Relaxed structures: Cd2Hg2S3Te

One point defect at a time was put into Cd2Hg2S3Te: Te-on-S antisite (site 2 of 3); Hg-on-Te antisite; Cd-on-Hg antisite (next to 3 S and 1 Te). The perfect cell has 32 atoms. Its lattice was held, and the atoms relaxed.

Cd2Hg2S3Te (Pm), relaxed in LDA (SIESTA):
{"group": "Pm", "cell": {"a": 6.915, "b": 4.227, "c": 7.322, "beta": 90.2}, "sites": [["Cd", "1a", 0.5182, 0, 0.8089], ["Cd", "1b", 0.0084, 0.5, 0.6662], ["Hg", "1a", 0.9637, 0, 0.1609], ["Hg", "1b", 0.5141, 0.5, 0.3635], ["S", "1a", 0.8809, 0, 0.8187], ["S", "1b", 0.3745, 0.5, 0.6794], ["S", "1b", 0.8782, 0.5, 0.3417], ["Te", "1a", 0.3701, 0, 0.1607]]}

A neutral Te-on-S antisite (site 2 of 3) in Cd2Hg2S3Te (Pm), 32-atom cell, relaxed in r2SCAN (VASP):
32
Lattice="-7.0027 0 -7.4201 7.0365 0 -7.4517 7.0196 -8.5873 -0.0158" pbc="T T T"
Te 2.655 -4.275 -13.702
Hg -0.104 0 -13.485
Hg 3.643 -6.436 -12.29
S 6.194 -6.421 -12.295
Hg 3.619 -2.159 -12.185
Cd 7.032 -6.461 -9.872
S 2.731 -6.414 -9.894
S 9.598 -6.405 -9.883
S 2.579 -2.183 -9.867
Cd 0.012 -2.127 -9.856
Cd 3.659 -4.271 -8.873
Cd -3.412 0 -8.852
Cd 3.404 0 -8.867
S 6.195 -4.309 -8.765
S -0.824 -4.278 -8.749
S -0.856 0 -8.705
Te 2.638 -4.313 -6.266
Hg 6.863 -4.252 -6.252
Hg -0.157 -4.335 -6.237
Te -4.337 0 -6.196
Te 2.547 0 -6.209
Hg -0.25 0 -6.128
S 6.158 -6.377 -4.937
S -0.862 -2.211 -4.921
Hg 3.626 -2.152 -4.854
S 6.177 -2.167 -4.859
Hg 3.602 -6.428 -4.749
Cd 7.191 -6.274 -2.594
Cd 0.171 -2.313 -2.578
S 2.714 -2.173 -2.458
Cd 3.642 -4.316 -1.437
Te -0.848 0 -1.328

A neutral Te-on-S antisite (site 2 of 3) in Cd2Hg2S3Te (Pm), 32-atom cell, relaxed in PBEsol (Quantum ESPRESSO):
32
Lattice="-6.9393 0 -7.3586 6.981 0 -7.3977 6.9601 -8.5015 -0.0195" pbc="T T T"
Te 2.631 -4.231 -13.602
Hg -0.102 0 -13.361
Hg 3.627 -6.373 -12.176
S 6.149 -6.354 -12.207
Hg 3.61 -2.145 -12.069
Cd 6.981 -6.394 -9.805
S 2.713 -6.349 -9.819
S 9.526 -6.341 -9.809
S 2.566 -2.16 -9.789
Cd 0.021 -2.107 -9.785
Cd 3.642 -4.228 -8.805
Cd -3.376 0 -8.786
Cd 3.393 0 -8.798
S 6.154 -4.265 -8.703
S -0.806 -4.237 -8.683
S -0.841 0 -8.645
Hg -0.184 -4.29 -6.194
Te 2.61 -4.27 -6.224
Hg 6.776 -4.212 -6.214
Te 2.517 0 -6.168
Te -4.292 0 -6.149
Hg -0.28 0 -6.103
S 6.111 -6.316 -4.908
S -0.849 -2.185 -4.888
Hg 3.607 -2.129 -4.798
S 6.129 -2.148 -4.829
Hg 3.59 -6.356 -4.691
Cd 7.132 -6.21 -2.583
Cd 0.171 -2.292 -2.564
S 2.692 -2.153 -2.44
Cd 3.622 -4.273 -1.427
Te -0.826 0 -1.314

A neutral Te-on-S antisite (site 2 of 3) in Cd2Hg2S3Te (Pm), 32-atom cell, relaxed in LDA (SIESTA):
32
Lattice="-6.9019 0 -7.3102 6.9272 0 -7.3337 6.9145 -8.4532 -0.0117" pbc="T T T"
Te 2.594 -4.206 -13.478
Hg -0.12 0 -13.271
S 6.108 -6.312 -12.118
Hg 3.601 -6.337 -12.046
Hg 3.595 -2.14 -11.935
Cd 6.923 -6.354 -9.738
S 2.682 -6.309 -9.707
S 9.441 -6.308 -9.691
Cd 0.008 -2.1 -9.727
S 2.527 -2.145 -9.679
S -0.815 -4.219 -8.655
Cd 3.607 -4.197 -8.72
S 6.099 -4.234 -8.667
Cd -3.365 0 -8.714
Cd 3.362 0 -8.714
S -0.851 0 -8.615
Hg -0.216 -4.265 -6.188
Te 2.581 -4.248 -6.156
Hg 6.699 -4.188 -6.2
Te -4.257 0 -6.086
Hg -0.314 0 -6.102
Te 2.487 0 -6.101
S 6.081 -6.28 -4.879
S -0.834 -2.173 -4.867
S 6.095 -2.142 -4.796
Hg 3.589 -2.116 -4.724
Hg 3.583 -6.313 -4.613
Cd 7.092 -6.18 -2.579
Cd 0.177 -2.273 -2.568
S 2.67 -2.144 -2.385
Cd 3.594 -4.256 -1.398
Te -0.821 0 -1.327

A neutral Hg-on-Te antisite in Cd2Hg2S3Te (Pm), 32-atom cell, relaxed in r2SCAN (VASP):
32
Lattice="-7.0027 0 -7.4201 7.0365 0 -7.4517 7.0196 -8.5873 -0.0158" pbc="T T T"
Te 2.775 -3.777 -13.553
Hg -0.718 0 -13.638
S 6.191 -6.423 -12.331
Hg 3.579 -6.109 -12.335
Hg 3.68 -1.361 -12.066
S 2.673 -6.403 -9.915
Cd 7.085 -6.442 -9.884
Cd 0.065 -2.145 -9.868
S 9.635 -6.383 -9.751
S 2.615 -2.204 -9.735
Cd -3.248 0 -9.287
Cd 3.653 -4.304 -8.756
Cd 3.479 0 -8.792
S -0.803 -4.312 -8.729
S 6.216 -4.276 -8.745
S -0.816 0 -8.685
Hg -4.911 0 -6.935
Hg 7.036 -4.345 -6.253
Hg 0.016 -4.242 -6.237
Te 2.758 -4.81 -6.117
Hg -0.048 0 -6.055
Te 2.765 0 -6.075
S 6.234 -6.398 -4.927
Hg 3.562 -2.478 -4.899
S -0.786 -2.19 -4.911
S 6.174 -2.165 -4.895
Hg 3.663 -7.226 -4.63
Cd 7.078 -6.439 -2.495
S 2.656 -2.184 -2.479
Cd 0.059 -2.148 -2.479
S -0.949 0 -1.361
Cd 3.636 -4.283 -1.32

A neutral Hg-on-Te antisite in Cd2Hg2S3Te (Pm), 32-atom cell, relaxed in PBEsol (Quantum ESPRESSO):
32
Lattice="-6.9393 0 -7.3586 6.981 0 -7.3977 6.9601 -8.5015 -0.0195" pbc="T T T"
Hg -0.707 0 -13.559
Te 2.757 -3.744 -13.451
S 6.135 -6.36 -12.238
Hg 3.551 -6.061 -12.205
Hg 3.687 -1.365 -11.991
Cd 7.028 -6.373 -9.815
S 2.652 -6.335 -9.82
Cd 0.068 -2.128 -9.796
S 9.563 -6.325 -9.724
S 2.603 -2.176 -9.705
Cd -3.243 0 -9.146
Cd 3.464 0 -8.752
S -0.789 -4.27 -8.656
Cd 3.626 -4.243 -8.685
S 6.171 -4.232 -8.675
S -0.804 0 -8.62
Hg -4.857 0 -6.795
Hg 6.943 -4.276 -6.197
Hg -0.017 -4.226 -6.177
Te 2.736 -4.758 -6.073
Hg -0.035 0 -6.061
Te 2.77 0 -6.05
S 6.189 -6.346 -4.902
S -0.771 -2.156 -4.883
S 6.114 -2.142 -4.86
Hg 3.53 -2.44 -4.826
Hg 3.666 -7.137 -4.613
Cd 7.019 -6.374 -2.486
Cd 0.058 -2.127 -2.466
S 2.632 -2.166 -2.442
S -0.933 0 -1.36
Cd 3.605 -4.259 -1.307

A neutral Hg-on-Te antisite in Cd2Hg2S3Te (Pm), 32-atom cell, relaxed in LDA (SIESTA):
32
Lattice="-6.9019 0 -7.3102 6.9272 0 -7.3337 6.9145 -8.4532 -0.0117" pbc="T T T"
Hg -0.75 0 -13.5
Te 2.726 -3.731 -13.346
S 6.089 -6.327 -12.128
Hg 3.526 -6.034 -12.054
Hg 3.663 -1.349 -11.956
S 2.625 -6.303 -9.695
Cd 6.977 -6.342 -9.725
S 9.494 -6.288 -9.685
S 2.579 -2.165 -9.673
Cd 0.063 -2.111 -9.713
Cd -3.24 0 -8.986
Cd 3.412 0 -8.725
S -0.792 -4.246 -8.603
Cd 3.595 -4.196 -8.62
S 6.122 -4.207 -8.615
S -0.798 0 -8.538
Hg -4.885 0 -6.699
Hg -0.054 -4.232 -6.137
Hg 6.861 -4.221 -6.148
Te 2.713 -4.722 -6.024
Hg -0.036 0 -6.01
Te 2.779 0 -6.013
S 6.158 -6.302 -4.854
S -0.756 -2.151 -4.842
S 6.076 -2.126 -4.806
Hg 3.513 -2.419 -4.732
Hg 3.651 -7.104 -4.634
Cd 6.978 -6.339 -2.461
S 2.612 -2.15 -2.373
Cd 0.064 -2.114 -2.449
S -0.948 0 -1.401
Cd 3.582 -4.257 -1.298

A neutral Cd-on-Hg antisite (next to 3 S and 1 Te) in Cd2Hg2S3Te (Pm), 32-atom cell, relaxed in r2SCAN (VASP):
32
Lattice="-7.0027 0 -7.4201 7.0365 0 -7.4517 7.0196 -8.5873 -0.0158" pbc="T T T"
Te 2.651 -4.29 -13.696
Hg -0.16 0 -13.624
S 6.173 -6.442 -12.329
Hg 3.598 -6.459 -12.247
Hg 3.609 -2.148 -12.222
S 2.658 -6.44 -9.867
Cd 7.096 -6.44 -9.914
S 9.678 -6.443 -9.872
Cd 0.077 -2.147 -9.898
S 2.659 -2.144 -9.856
Cd 3.653 -4.296 -8.883
Cd -3.372 0 -8.871
Cd 3.652 0 -8.852
S 6.203 -4.293 -8.764
S -0.817 -4.294 -8.748
S -0.82 0 -8.736
Te 2.634 -4.297 -6.26
Te 2.571 0 -6.263
Hg -0.17 -4.297 -6.189
Hg 6.849 -4.29 -6.204
Te -4.387 0 -6.244
Cd -0.259 0 -6.201
S 6.167 -6.451 -4.899
S -0.852 -2.137 -4.883
S 6.156 -2.146 -4.893
Hg 3.593 -6.439 -4.786
Hg 3.581 -2.128 -4.811
Cd 7.079 -6.442 -2.479
Cd 0.06 -2.146 -2.463
S 2.641 -2.147 -2.431
Cd 3.636 -4.291 -1.447
S -0.835 0 -1.308

A neutral Cd-on-Hg antisite (next to 3 S and 1 Te) in Cd2Hg2S3Te (Pm), 32-atom cell, relaxed in PBEsol (Quantum ESPRESSO):
32
Lattice="-6.9393 0 -7.3586 6.981 0 -7.3977 6.9601 -8.5015 -0.0195" pbc="T T T"
Te 2.627 -4.246 -13.592
Hg -0.184 0 -13.531
S 6.13 -6.376 -12.244
Hg 3.59 -6.388 -12.126
Hg 3.602 -2.123 -12.108
S 2.642 -6.377 -9.786
Cd 7.041 -6.376 -9.847
S 9.602 -6.378 -9.799
Cd 0.081 -2.126 -9.827
S 2.642 -2.123 -9.779
Cd 3.634 -4.252 -8.811
Cd -3.328 0 -8.794
Cd 3.63 0 -8.787
S -0.799 -4.253 -8.684
S 6.161 -4.249 -8.703
S -0.8 0 -8.673
Hg -0.197 -4.252 -6.155
Te 2.606 -4.255 -6.214
Hg 6.763 -4.25 -6.175
Te -4.359 0 -6.197
Cd -0.258 0 -6.161
Te 2.554 0 -6.215
S 6.121 -6.385 -4.87
S -0.839 -2.117 -4.851
S 6.109 -2.125 -4.866
Hg 3.581 -6.378 -4.73
Hg 3.569 -2.113 -4.748
Cd 7.021 -6.379 -2.469
Cd 0.061 -2.122 -2.449
S 2.621 -2.125 -2.408
Cd 3.613 -4.249 -1.433
S -0.824 0 -1.3

A neutral Cd-on-Hg antisite (next to 3 S and 1 Te) in Cd2Hg2S3Te (Pm), 32-atom cell, relaxed in LDA (SIESTA):
32
Lattice="-6.9019 0 -7.3102 6.9272 0 -7.3337 6.9145 -8.4532 -0.0117" pbc="T T T"
Te 2.588 -4.217 -13.47
Hg -0.242 0 -13.459
S 6.084 -6.337 -12.149
Hg 3.562 -6.343 -11.993
Hg 3.592 -2.101 -11.992
Cd 6.986 -6.344 -9.774
Cd 0.072 -2.109 -9.762
S 2.608 -6.343 -9.672
S 9.52 -6.34 -9.694
S 2.606 -2.113 -9.682
Cd 3.597 -4.225 -8.73
S 6.106 -4.224 -8.661
Cd -3.307 0 -8.712
Cd 3.589 0 -8.727
S -0.809 -4.23 -8.65
S -0.799 0 -8.617
Hg 6.68 -4.226 -6.156
Te 2.554 0 -6.155
Hg -0.235 -4.227 -6.144
Te 2.575 -4.236 -6.148
Te -4.357 0 -6.142
Cd -0.237 0 -6.133
S 6.096 -6.357 -4.84
S -0.819 -2.096 -4.829
S 6.072 -2.116 -4.827
Hg 3.579 -6.352 -4.67
Hg 3.549 -2.11 -4.671
Cd 6.977 -6.345 -2.457
Cd 0.062 -2.108 -2.446
S 2.595 -2.11 -2.35
Cd 3.584 -4.229 -1.408
S -0.829 0 -1.322
